Relaxed structures: PtPdSi2

Films of PtPdSi2 with (010) faces were cut to different thicknesses. Each has the bulk's composition, and bare surfaces. Indices refer to the conventional cell of the ordered crystal (Pmc21). The in-plane lattice was held at the bulk's, and all atoms relaxed.

The (010) surface of PtPdSi2 (Pmc21), 6.1 Å film, relaxed in PBE (GPAW):
8
Lattice="5.6418 0 0 0 3.5537 0 0 0 18.3332" pbc="T T F"
Pt 0.202 1.777 6.787
Si 1.734 0 7.131
Si 3.677 1.777 7.79
Pd 0.029 0 8.997
Pd 2.85 0 9.336
Si 0.856 1.777 10.543
Si 4.555 0 11.202
Pt 3.023 1.777 11.547

The (010) surface of PtPdSi2 (Pmc21), 18.2 Å film, relaxed in PBE (GPAW):
24
Lattice="5.6418 0 0 0 3.5537 0 0 0 30.4923" pbc="T T F"
Pt 0.233 1.777 6.725
Si 1.793 0 7.098
Si 3.721 1.777 7.79
Pd 5.625 0 8.907
Pd 2.814 0 9.447
Si 1.035 1.777 10.185
Si 4.607 0 11.139
Pt 2.814 1.777 11.831
Pt 5.629 1.777 12.567
Si 1.784 0 13.234
Si 3.815 1.777 14.187
Pd 5.623 0 14.922
Pd 2.803 0 15.57
Si 0.994 1.777 16.306
Si 4.605 0 17.258
Pt 2.808 1.777 17.925
Pt 5.635 1.777 18.662
Si 1.786 0 19.353
Si 3.856 1.777 20.308
Pd 5.635 0 21.045
Pd 2.804 0 21.585
Si 0.9 1.777 22.703
Si 4.614 0 23.395
Pt 3.054 1.777 23.767
